Zr4TiMg5 (P4/mmm)

Zr4TiMg5 was built from Zr4TiZn5 (P4/mmm) by replacing Zn by Mg.

Structure relaxed by r2SCAN in the program VASP. Also run on that structure: the hybrid HSE06 (VASP). Relaxed separately: PBEsol (VASP) and the machine-learned potential SevenNet-0.

Computing times, on virtual CPUs of a shared Intel Xeon server
Method | k-points | One run
r2SCAN (VASP) | 10×10×2 | 2.6 min on 8 CPUs
PBEsol (VASP) | 10×10×2 | 2.8 min on 2 CPUs
HSE06 (VASP) | 10×10×2 | 16 min on 16 CPUs
SevenNet-0 | n/a | under 1 s on 1 CPU
One run is the wall time to compute the 10-atom cell from scratch, at fixed geometry with those k-points, plus any analysis of its bands, orbitals and charges, which differs between methods. HSE06 (VASP) takes its exact exchange from every second k-point along each axis.

Optical values are for the mean permittivity over polarisations, from direct transitions, broadened by 0.1 eV or more, and lack excitons, local fields and phonons. They have a k-mesh of their own (16×16×4), which can leave them a few per cent off. Free electrons have Gaussian fillings of 0.2 eV here, and an assumed damping of 0.1 eV. In tests on known metals, the reflectance of orange or red light was typically 5 points off, but up to 30 in coloured ones such as copper and gold. In tests on known crystals, the index and extinction at 193 nm were typically 0.1 off, and at times 0.6. HSE06 tends to make a metal's bands too wide and its moments too large, so a GGA is often nearer to measurement. The density of states is a broadened average over interpolated bands, and can be 20% or more from the value at the Fermi level itself.

The crystal is tetragonal (P4/mmm). Its primitive cell in POSCAR format:
Zr4TiMg5
1.0
3.4813 0 0
0 3.4813 0
0 0 17.4908
Ti Mg Zr
1 5 4
Direct
0 0 0
0.5 0.5 0.5
0.5 0.5 0.0908
0.5 0.5 0.9092
0.5 0.5 0.2959
0.5 0.5 0.7041
0 0 0.1941
0 0 0.8059
0 0 0.3977
0 0 0.6023

At 0 K, SevenNet-0 finds almost no stiffness against one strain. In r2SCAN it is unstable against its elements.

Property | r2SCAN | HSE06 | PBEsol | SevenNet-0
Formation energy (eV/atom) | 0.112 | n/a | 0.151 | 0.149
Volume per atom (Å³) | 21.20 | n/a | 20.67 | 21.48
Reflectance at 589 nm (%) | 63.2 | n/a | 68.4 | n/a
Refractive index at 589 nm | 3.21 | n/a | 2.69 | n/a
Extinction coefficient at 193 nm | 1.77 | n/a | 1.99 | n/a
Density of states at E_F (states/eV per atom) | 0.60 | 0.39 | 0.68 | n/a

It has no band gap in r2SCAN, and the states at the Fermi level are mainly Zr d and Ti d. It has none in HSE06 either.